Tetragonal Co2VP2O9 from first principles

The starting structure is that of Zn2VP2O9 (I4cm), with Zn replaced by Co.

Method
VASP relaxed the atoms and the lattice in PBE+U, with PBE PAW potentials (O, P, V_pv, Co), a 520 eV cutoff, Gaussian smearing of 0.05 eV, U = 3.25 eV on V d, U = 3.32 eV on Co d and 4×4×4 k-points along the computed cell's own vectors. r2SCAN was run once at that geometry, with no U, from the same starting spins. The spins are collinear and spin–orbit coupling is left out, so no moment has an orbital part. An atom's moment is the part within a sphere round it, so the atoms' moments needn't add up to the cell's. In a test, such moments on V to Ni lay typically 0.2 to 0.4 μB from measured ordered moments. In a test, a search of spin orders like the one below ended with antiparallel spins for three in four known antiferromagnets, and with parallel ones for seven in eight ferromagnets.

Computing times, on virtual CPUs of a shared Intel Xeon server
Method | k-points | Work | Runs | Total CPU time
PBE+U (VASP) | 4×4×4 | 1 cell of 28 atoms, relaxed | 14 | 19 h
r2SCAN (VASP) | 4×4×4 | 1 cell of 28 atoms, fixed geometry | 1 | 1.7 h
A total includes any relaxation, mostly from another method's geometry, and further runs for band edges, spin states, other properties or references, whose cells and meshes can differ.

The PBE+U formation energy is against the pure elements, each relaxed by the same method but with no U on V or Co. It includes the fitted corrections of Wang et al. (2021) that the Materials Project uses: −0.687 eV for each O, −1.700 eV for each V and −1.638 eV for each Co. In a test on known compounds, such values lay typically 0.05 eV per atom from measured enthalpies, and over 0.18 in one case of ten. It doesn't show whether the crystal is stable against other compounds.

Structure
The crystal is tetragonal (I4cm). Its 28-atom cell in JSON:
{"lattice_angstrom": [[-4.5406, 4.5406, 4.5578], [4.5406, -4.5406, 4.5578], [4.5406, 4.5406, -4.5578]], "species": ["O", "O", "O", "O", "O", "O", "O", "O", "O", "O", "O", "O", "O", "O", "O", "O", "O", "O", "P", "P", "P", "P", "V", "V", "Co", "Co", "Co", "Co"], "fractional": [[0.0715, 0.0715, 0.0], [0.6602, 0.1602, 0.2925], [0.7067, 0.6725, 0.6903], [0.5164, 0.4822, 0.3097], [0.4822, 0.1725, 0.9658], [0.5715, 0.5715, 0.0], [0.1725, 0.2067, 0.6903], [0.6847, 0.8811, 0.5], [0.1602, 0.8677, 0.5], [0.9822, 0.0164, 0.3097], [0.8811, 0.3811, 0.1964], [0.0164, 0.7067, 0.0342], [0.2067, 0.5164, 0.0342], [0.8677, 0.3677, 0.7075], [0.6725, 0.9822, 0.9658], [0.3677, 0.6602, 0.5], [0.3811, 0.1847, 0.5], [0.1847, 0.6847, 0.8036], [0.0724, 0.5724, 0.8868], [0.5724, 0.6856, 0.5], [0.1856, 0.0724, 0.5], [0.6856, 0.1856, 0.1132], [0.3935, 0.3935, 0.0], [0.8935, 0.8935, 0.0], [0.8569, 0.1213, 0.5], [0.1213, 0.6213, 0.2644], [0.3569, 0.8569, 0.7356], [0.6213, 0.3569, 0.5]]}

Spin moments in μB, in the same order of atoms:
PBE+U: 0.14 0.06 0.03 0.03 0.03 0.14 0.03 0.04 0.06 0.03 0.04 0.03 0.03 0.06 0.03 0.06 0.04 0.04 0.01 0.01 0.01 0.01 −1.08 −1.08 2.74 2.74 2.74 2.74
r2SCAN: 0.16 0.08 0.04 0.04 0.04 0.16 0.04 0.05 0.08 0.04 0.05 0.04 0.04 0.08 0.04 0.08 0.05 0.05 0.01 0.01 0.01 0.01 −1.07 −1.07 2.70 2.70 2.70 2.70

Results
Property | Method and value
Net spin moment of the 28-atom cell | PBE+U gives 10.00 μB, r2SCAN gives 10.00 μB
Formation energy | PBE+U gives −2.312 eV/atom
Volume | PBE+U gives 13.42 Å³ per atom

In PBE+U the state given has antiparallel spins that don't cancel, and a gap at the computed k-points. Its spins started with sizes of 3 μB on V and 0.6 μB on Co. The crystal was first relaxed from a start with parallel spins, and two other patterns of signs were then tried at that geometry. The lower lay 7 meV per atom of Co or V below the first state, so it was relaxed in its turn and is the one given. The first had parallel spins, with a net moment of 14.00 μB for this cell. So small a difference leaves the true order open. The relaxation kept the symmetry of the atoms and their starting spins. Any distortions of under 0.02 Å were then averaged out.